Monoclinic Sn6S2PoTe3 from first principles

Sn6S2PoTe3 was modelled from Sn6S2SeTe3 (C2/m) by replacing Se by Po.

We optimised the atoms and lattice with plane-wave r2SCAN in VASP, keeping the symmetry. For comparison we relaxed it with PBEsol (VASP) and the machine-learned potential PET-MAD-S 1.6.

Computing times, on virtual CPUs of a shared Intel Xeon server
Method | k-points | One run
r2SCAN (VASP) | 4×4×4 | 3.2 min on 8 CPUs
PBEsol (VASP) | 4×4×4 | 2.6 min on 4 CPUs
MS-PBEl (VASP) | 4×4×4 | 2.5 min on 6 CPUs
HSE06 (VASP) | 2×2×2 | 3.5 min on 16 CPUs
PET-MAD-S 1.6 | n/a | under 1 s on 1 CPU
One run is the wall time to compute the 12-atom cell from scratch, at fixed geometry with those k-points, plus any analysis of its bands, orbitals and charges, which differs between methods. Semilocal runs correct the energies, forces and stresses of HSE06 (VASP) for a coarse k-mesh, and a single run's time leaves them out.

The formation energy's elemental references include the S8 molecule.

The crystal is monoclinic (C2/m). Its primitive cell in POSCAR format:
Sn6S2PoTe3
1.0
3.7781 -6.7386 -0.0314
3.7781 6.7386 -0.0314
-2.5802 0 7.1602
S Po Sn Te
2 1 6 3
Direct
0.8157 0.1843 0.5
0.1843 0.8157 0.5
0.5 0.5 0.5
0.2329 0.2329 0.7471
0.7671 0.7671 0.2529
0.9324 0.5786 0.7281
0.0676 0.4214 0.2719
0.4214 0.0676 0.2719
0.5786 0.9324 0.7281
0 0 0
0.6563 0.3437 0
0.3437 0.6563 0

Sn has 1 Po at 3.18 to 3.20, 2 S at 2.81 to 3.24 and 3 Te at 3.03 to 3.30 Å.

At 0 K, PET-MAD-S 1.6 finds it unstable, with imaginary vibration at the zone centre (down to 61i cm⁻¹).

Method | Formation energy (eV/atom) | Volume per atom (Å³)
r2SCAN | −0.247 | 30.29
PBEsol | −0.290 | 28.82
PET-MAD-S 1.6 | n/a | 30.69

It has no band gap in r2SCAN.